TiVB2 (P4/mmm)

TiVB2 was built from TiVC2 (P4/mmm; itself made from HfZrC2 by substitution) by replacing C by B.

How was it computed?
PBEsol: plane-wave DFT, gave the structure
MACE-MPA-0: machine-learned potential, relaxed for itself

Computing times, on virtual CPUs of a shared Intel Xeon (Granite Rapids) server
Method | k-points | Work | Runs | Total CPU time
PBEsol | 11×11×8 or 13×13×9 | 5 cells of 4 atoms, relaxed, some with phonons, elastic constants, plasma energy and resistivity | 120 | 6.7 h
r2SCAN | 11×11×8 or 13×13×9 | 5 cells of 4 atoms, relaxed, some with resistivity | 25 | 60 h
MACE-MPA-0 | n/a | 5 cells of 4 atoms, relaxed, some with phonons and elastic constants | 94 | 0.7 min
This crystal was computed as one of a series. A total includes any relaxation, mostly from another method's geometry, and further runs for band edges, spin states, other properties or references, whose cells and meshes can differ.

The plasma energy is the unscreened one, from the bands' slopes on the Fermi surface, which was sampled on a fine grid of its own, and not on the k-mesh. It is not the plasmon's energy, which is shifted by transitions between bands. Among metals that have been measured, Drude fits to optical data mostly come within 10% of such values for simple and noble metals. They are up to about 40% lower for transition metals and their compounds, and lower still for strongly correlated ones. The mean over directions is a root mean square. The resistivity is only the part that phonons cause in a perfect, ordered crystal, by the Boltzmann equation with harmonic phonons and no thermal expansion. In tests, half of 39 compounds measured 1.2 to 2 times PBEsol's, in part from their defects. A third measured more, carbides often several times as much, and a few somewhat less. The mean over directions is the inverse of the mean conductivity, and is near a polycrystal's value.

Where are the atoms?
The crystal is tetragonal, P4/mmm (No. 123), with a = 3.084 Å, c = 4.353 Å. Its sites are B 1b (0, 0, 1/2), 1c (1/2, 1/2, 0); Ti 1d (1/2, 1/2, 1/2); V 1a (0, 0, 0).

What does the calculation predict?
Method | Formation energy (eV/atom) | Volume per atom (Å³) | Resistivity from phonons at 300 K (mean over directions), in μΩ cm | Drude plasma energy (mean over directions), in eV
PBEsol | −0.403 | 10.35 | 7.3 | 5.96
MACE-MPA-0 | −0.402 | 10.66 | n/a | n/a

It has no band gap in PBEsol, and the states at the Fermi level are mainly V d and Ti d.

What is known of its stability?
At 0 K, PBEsol finds no imaginary vibration in a supercell of 108 atoms.